Relaxed structures: Li5Pd

In Li5Pd, every Pd atom was replaced by Ni, Ag or Pt. Each began in the structure of Li5Pd, and the atoms and the lattice relaxed within its symmetry.

Li5Pd (P-62m), relaxed in vdW-DF3-opt2 (Quantum ESPRESSO):
{"group": "P-62m", "cell": {"a": 4.906, "c": 4.532}, "sites": [["Li", "2c", "1/3", "2/3", 0], ["Li", "3g", 0, 0.3069, 0.5], ["Pd", "1a", 0, 0, 0]]}

Li5Pd (P-62m), relaxed in TPSS (VASP):
{"group": "P-62m", "cell": {"a": 4.943, "c": 4.574}, "sites": [["Li", "2c", "1/3", "2/3", 0], ["Li", "3g", 0, 0.3079, 0.5], ["Pd", "1a", 0, 0, 0]]}

Li5Pd (P-62m), relaxed in HISS+SOC (our DFT code):
{"group": "P-62m", "cell": {"a": 5.061, "c": 4.492}, "sites": [["Li", "2c", "1/3", "2/3", 0], ["Li", "3g", 0, 0.3033, 0.5], ["Pd", "1a", 0, 0, 0]]}

Li5Ni (P-62m), relaxed in PBEsol (our DFT code):
{"group": "P-62m", "cell": {"a": 4.837, "c": 4.466}, "sites": [["Li", "2c", "1/3", "2/3", 0], ["Li", "3g", 0, 0.3068, 0.5], ["Ni", "1a", 0, 0, 0]]}

Li5Ni (P-62m), relaxed in LDA (VASP):
{"group": "P-62m", "cell": {"a": 4.758, "c": 4.388}, "sites": [["Li", "2c", "1/3", "2/3", 0], ["Li", "3g", 0, 0.3062, 0.5], ["Ni", "1a", 0, 0, 0]]}

Li5Ni (P-62m), relaxed in TPSS (VASP):
{"group": "P-62m", "cell": {"a": 4.874, "c": 4.512}, "sites": [["Li", "2c", "1/3", "2/3", 0], ["Li", "3g", 0, 0.308, 0.5], ["Ni", "1a", 0, 0, 0]]}

Li5Ni (P-62m), relaxed in HSE06 (our DFT code):
{"group": "P-62m", "cell": {"a": 4.943, "c": 4.413}, "sites": [["Li", "2c", "1/3", "2/3", 0], ["Li", "3g", 0, 0.3037, 0.5], ["Ni", "1a", 0, 0, 0]]}

Li5Ni (P-62m), relaxed in HISS+SOC (our DFT code):
{"group": "P-62m", "cell": {"a": 4.994, "c": 4.406}, "sites": [["Li", "2c", "1/3", "2/3", 0], ["Li", "3g", 0, 0.302, 0.5], ["Ni", "1a", 0, 0, 0]]}

Li5Ag (P-62m), relaxed in PBEsol (our DFT code):
{"group": "P-62m", "cell": {"a": 5.044, "c": 4.691}, "sites": [["Ag", "1a", 0, 0, 0], ["Li", "2c", "1/3", "2/3", 0], ["Li", "3g", 0, 0.3144, 0.5]]}

Li5Ag (P-62m), relaxed in LDA (VASP):
{"group": "P-62m", "cell": {"a": 4.957, "c": 4.597}, "sites": [["Ag", "1a", 0, 0, 0], ["Li", "2c", "1/3", "2/3", 0], ["Li", "3g", 0, 0.3139, 0.5]]}

Li5Ag (P-62m), relaxed in TPSS (VASP):
{"group": "P-62m", "cell": {"a": 5.104, "c": 4.737}, "sites": [["Ag", "1a", 0, 0, 0], ["Li", "2c", "1/3", "2/3", 0], ["Li", "3g", 0, 0.316, 0.5]]}

Li5Ag (P-62m), relaxed in HSE06 (our DFT code):
{"group": "P-62m", "cell": {"a": 5.142, "c": 4.735}, "sites": [["Ag", "1a", 0, 0, 0], ["Li", "2c", "1/3", "2/3", 0], ["Li", "3g", 0, 0.3149, 0.5]]}

Li5Ag (P-62m), relaxed in HISS+SOC (our DFT code):
{"group": "P-62m", "cell": {"a": 5.183, "c": 4.772}, "sites": [["Ag", "1a", 0, 0, 0], ["Li", "2c", "1/3", "2/3", 0], ["Li", "3g", 0, 0.3148, 0.5]]}

Li5Pt (P-62m), relaxed in PBEsol (our DFT code):
{"group": "P-62m", "cell": {"a": 4.819, "c": 4.459}, "sites": [["Li", "2c", "1/3", "2/3", 0], ["Li", "3g", 0, 0.3038, 0.5], ["Pt", "1a", 0, 0, 0]]}

Li5Pt (P-62m), relaxed in LDA (VASP):
{"group": "P-62m", "cell": {"a": 4.751, "c": 4.404}, "sites": [["Li", "2c", "1/3", "2/3", 0], ["Li", "3g", 0, 0.3042, 0.5], ["Pt", "1a", 0, 0, 0]]}

Li5Pt (P-62m), relaxed in vdW-DF3-opt2 (Quantum ESPRESSO):
{"group": "P-62m", "cell": {"a": 4.828, "c": 4.468}, "sites": [["Li", "2c", "1/3", "2/3", 0], ["Li", "3g", 0, 0.3042, 0.5], ["Pt", "1a", 0, 0, 0]]}

Li5Pt (P-62m), relaxed in TPSS (VASP):
{"group": "P-62m", "cell": {"a": 4.864, "c": 4.506}, "sites": [["Li", "2c", "1/3", "2/3", 0], ["Li", "3g", 0, 0.3044, 0.5], ["Pt", "1a", 0, 0, 0]]}

Li5Pt (P-62m), relaxed in HSE06 (our DFT code):
{"group": "P-62m", "cell": {"a": 4.861, "c": 4.48}, "sites": [["Li", "2c", "1/3", "2/3", 0], ["Li", "3g", 0, 0.3023, 0.5], ["Pt", "1a", 0, 0, 0]]}

Li5Pt (P-62m), relaxed in HISS+SOC (our DFT code):
{"group": "P-62m", "cell": {"a": 4.871, "c": 4.505}, "sites": [["Li", "2c", "1/3", "2/3", 0], ["Li", "3g", 0, 0.3015, 0.5], ["Pt", "1a", 0, 0, 0]]}

Li5Ni (P-62m), held on the lattice of Li5Pd, relaxed in r2SCAN (our DFT code):
{"group": "P-62m", "cell": {"a": 4.951, "c": 4.546}, "sites": [["Li", "2c", "1/3", "2/3", 0], ["Li", "3g", 0, 0.3047, 0.5], ["Ni", "1a", 0, 0, 0]]}

Li5Ni (P-62m), held on the lattice of Li5Pd, relaxed in PBEsol (our DFT code):
{"group": "P-62m", "cell": {"a": 4.899, "c": 4.524}, "sites": [["Li", "2c", "1/3", "2/3", 0], ["Li", "3g", 0, 0.3056, 0.5], ["Ni", "1a", 0, 0, 0]]}

Li5Ni (P-62m), held on the lattice of Li5Pd, relaxed in LDA (VASP):
{"group": "P-62m", "cell": {"a": 4.817, "c": 4.457}, "sites": [["Li", "2c", "1/3", "2/3", 0], ["Li", "3g", 0, 0.3052, 0.5], ["Ni", "1a", 0, 0, 0]]}

Li5Ni (P-62m), held on the lattice of Li5Pd, relaxed in TPSS (VASP):
{"group": "P-62m", "cell": {"a": 4.944, "c": 4.574}, "sites": [["Li", "2c", "1/3", "2/3", 0], ["Li", "3g", 0, 0.3067, 0.5], ["Ni", "1a", 0, 0, 0]]}

Li5Ni (P-62m), held on the lattice of Li5Pd, relaxed in HSE06 (our DFT code):
{"group": "P-62m", "cell": {"a": 5.014, "c": 4.476}, "sites": [["Li", "2c", "1/3", "2/3", 0], ["Li", "3g", 0, 0.3023, 0.5], ["Ni", "1a", 0, 0, 0]]}

Li5Ni (P-62m), held on the lattice of Li5Pd, relaxed in HISS+SOC (our DFT code):
{"group": "P-62m", "cell": {"a": 5.061, "c": 4.492}, "sites": [["Li", "2c", "1/3", "2/3", 0], ["Li", "3g", 0, 0.301, 0.5], ["Ni", "1a", 0, 0, 0]]}
